Relaxed structures: TiCo4Ge6

The outermost plane of Co on both faces of a (100) film of TiCo4Ge6 was replaced by Pd or Ir. The film has 33 atoms in its cell. They relaxed, at the in-plane lattice that an earlier step gave it.

A (100) film of TiCo4Ge6, about 9 Å thick (on the ordered crystal's own axes), spin-polarized, relaxed in PBEsol:
33
Lattice="6.0658 0 0 0 8.4826 0 0 0 21.3109" pbc="T T F"
Co 4.079 0.485 6.62
Ge 2.218 1.944 6.645
Ge 3.848 6.538 6.645
Co 1.987 7.998 6.62
Ge 0 4.241 7.435
Ge 0 0 7.581
Ti 3.033 4.241 7.882
Ge 4.089 1.766 8.562
Ge 1.977 6.717 8.562
Co 1.916 0.637 8.78
Co 4.15 7.846 8.78
Co 4.954 3.644 9.514
Co 1.111 4.838 9.514
Ge 0.968 2.471 9.634
Ge 5.098 6.012 9.634
Ti 0 0 10.655
Ge 3.033 0 10.655
Ge 3.033 4.241 10.655
Ge 5.098 2.471 11.677
Ge 0.968 6.012 11.677
Co 1.111 3.644 11.797
Co 4.954 4.838 11.797
Co 4.15 0.637 12.531
Co 1.916 7.846 12.531
Ge 1.977 1.766 12.749
Ge 4.089 6.717 12.749
Ti 3.033 4.241 13.429
Ge 0 0 13.729
Ge 0 4.241 13.876
Co 1.987 0.485 14.691
Ge 3.848 1.944 14.666
Ge 2.218 6.538 14.666
Co 4.079 7.998 14.691

A (100) film of TiCo4Ge6, about 9 Å thick (on the ordered crystal's own axes), spin-polarized, relaxed in r2SCAN (doubtful):
33
Lattice="6.0658 0 0 0 8.4826 0 0 0 21.3109" pbc="T T F"
Co 4.09 0.37 6.467
Ge 2.381 2.074 6.539
Ge 3.685 6.409 6.539
Co 1.976 8.113 6.467
Ge 0 4.241 7.428
Ge 0 0 7.668
Ti 3.033 4.241 7.904
Ge 4.057 1.76 8.508
Ge 2.008 6.722 8.508
Co 1.927 0.648 8.767
Co 4.139 7.835 8.767
Co 4.957 3.629 9.507
Co 1.109 4.854 9.507
Ge 0.973 2.482 9.631
Ge 5.093 6 9.631
Ti 0 0 10.655
Ge 3.033 0 10.655
Ge 3.033 4.241 10.655
Ge 5.093 2.482 11.68
Ge 0.973 6 11.68
Co 1.109 3.629 11.804
Co 4.957 4.854 11.804
Co 4.139 0.648 12.543
Co 1.927 7.835 12.543
Ge 2.008 1.76 12.803
Ge 4.057 6.722 12.803
Ti 3.033 4.241 13.407
Ge 0 0 13.643
Ge 0 4.241 13.883
Co 1.976 0.37 14.844
Ge 3.685 2.074 14.772
Ge 2.381 6.409 14.772
Co 4.09 8.113 14.844

A (100) film of TiCo4Ge6, about 9 Å thick (on the ordered crystal's own axes), with Pd for the outermost Co, relaxed in PBEsol:
33
Lattice="6.0658 0 0 0 8.4826 0 0 0 21.073" pbc="T T F"
Pd 4.272 0.502 6.231
Pd 1.794 7.98 6.231
Ge 2.212 2.003 6.488
Ge 3.854 6.48 6.488
Ge 0 4.241 7.311
Ge 0 0 7.7
Ti 3.033 4.241 7.748
Ge 4.028 1.786 8.429
Ge 2.038 6.697 8.429
Co 1.942 0.634 8.657
Co 4.124 7.848 8.657
Co 4.96 3.637 9.391
Co 1.106 4.846 9.391
Ge 0.974 2.471 9.52
Ge 5.092 6.012 9.52
Ti 0 0 10.537
Ge 3.033 0 10.537
Ge 3.033 4.241 10.537
Ge 5.092 2.471 11.553
Ge 0.974 6.012 11.553
Co 1.106 3.637 11.682
Co 4.96 4.846 11.682
Co 4.124 0.634 12.416
Co 1.942 7.848 12.416
Ge 2.038 1.786 12.644
Ge 4.028 6.697 12.644
Ti 3.033 4.241 13.325
Ge 0 0 13.373
Ge 0 4.241 13.762
Ge 3.854 2.003 14.585
Ge 2.212 6.48 14.585
Pd 1.794 0.502 14.842
Pd 4.272 7.98 14.842

A (100) film of TiCo4Ge6, about 9 Å thick (on the ordered crystal's own axes), with Pd for the outermost Co, relaxed in r2SCAN:
33
Lattice="6.0658 0 0 0 8.4826 0 0 0 21.073" pbc="T T F"
Pd 4.322 0.416 6.169
Pd 1.744 8.066 6.169
Ge 2.307 2.023 6.391
Ge 3.759 6.459 6.391
Ge 0 4.241 7.311
Ge 0 0 7.719
Ti 3.033 4.241 7.712
Ge 4.002 1.783 8.371
Ge 2.064 6.699 8.371
Co 1.929 0.635 8.668
Co 4.137 7.847 8.668
Co 4.948 3.633 9.37
Co 1.118 4.85 9.37
Ge 0.969 2.482 9.526
Ge 5.097 6.001 9.526
Ti 0 0 10.537
Ge 3.033 0 10.537
Ge 3.033 4.241 10.537
Ge 5.097 2.482 11.547
Ge 0.969 6.001 11.547
Co 1.118 3.633 11.703
Co 4.948 4.85 11.703
Co 4.137 0.635 12.405
Co 1.929 7.847 12.405
Ge 2.064 1.783 12.702
Ge 4.002 6.699 12.702
Ge 0 0 13.354
Ti 3.033 4.241 13.361
Ge 0 4.241 13.762
Ge 3.759 2.023 14.682
Ge 2.307 6.459 14.682
Pd 1.744 0.416 14.904
Pd 4.322 8.066 14.904

A (100) film of TiCo4Ge6, about 9 Å thick (on the ordered crystal's own axes), with Ir for the outermost Co, relaxed in PBEsol:
33
Lattice="6.0658 0 0 0 8.4826 0 0 0 21.073" pbc="T T F"
Ir 4.318 0.434 6.269
Ge 2.326 1.932 6.325
Ge 3.739 6.55 6.325
Ir 1.748 8.049 6.269
Ge 0 4.241 7.315
Ti 3.033 4.241 7.74
Ge 0 0 7.775
Ge 4.041 1.757 8.399
Ge 2.024 6.726 8.399
Co 1.954 0.669 8.687
Co 4.112 7.813 8.687
Co 4.955 3.622 9.383
Co 1.11 4.86 9.383
Ge 0.984 2.497 9.515
Ge 5.082 5.986 9.515
Ti 0 0 10.537
Ge 3.033 0 10.537
Ge 3.033 4.241 10.537
Ge 5.082 2.497 11.558
Ge 0.984 5.986 11.558
Co 1.11 3.622 11.69
Co 4.955 4.86 11.69
Co 4.112 0.669 12.386
Co 1.954 7.813 12.386
Ge 2.024 1.757 12.674
Ge 4.041 6.726 12.674
Ge 0 0 13.298
Ti 3.033 4.241 13.333
Ge 0 4.241 13.758
Ge 3.739 1.932 14.748
Ge 2.326 6.55 14.748
Ir 1.748 0.434 14.804
Ir 4.318 8.049 14.804

A (100) film of TiCo4Ge6, about 9 Å thick (on the ordered crystal's own axes), with Ir for the outermost Co, relaxed in r2SCAN:
33
Lattice="6.0658 0 0 0 8.4826 0 0 0 21.073" pbc="T T F"
Ir 4.399 0.304 6.19
Ge 2.518 1.935 6.165
Ge 3.548 6.548 6.165
Ir 1.666 8.179 6.19
Ge 0 4.241 7.321
Ti 3.033 4.241 7.704
Ge 0 0 7.802
Ge 4.011 1.743 8.338
Ge 2.055 6.74 8.338
Co 1.945 0.665 8.699
Co 4.121 7.818 8.699
Co 4.934 3.624 9.353
Co 1.132 4.859 9.353
Ge 0.972 2.502 9.527
Ge 5.093 5.981 9.527
Ti 0 0 10.537
Ge 3.033 0 10.537
Ge 3.033 4.241 10.537
Ge 5.093 2.502 11.546
Ge 0.972 5.981 11.546
Co 1.132 3.624 11.72
Co 4.934 4.859 11.72
Co 4.121 0.665 12.374
Co 1.945 7.818 12.374
Ge 2.055 1.743 12.735
Ge 4.011 6.74 12.735
Ge 0 0 13.271
Ti 3.033 4.241 13.369
Ge 0 4.241 13.752
Ir 1.666 0.304 14.883
Ge 3.548 1.935 14.908
Ge 2.518 6.548 14.908
Ir 4.399 8.179 14.883
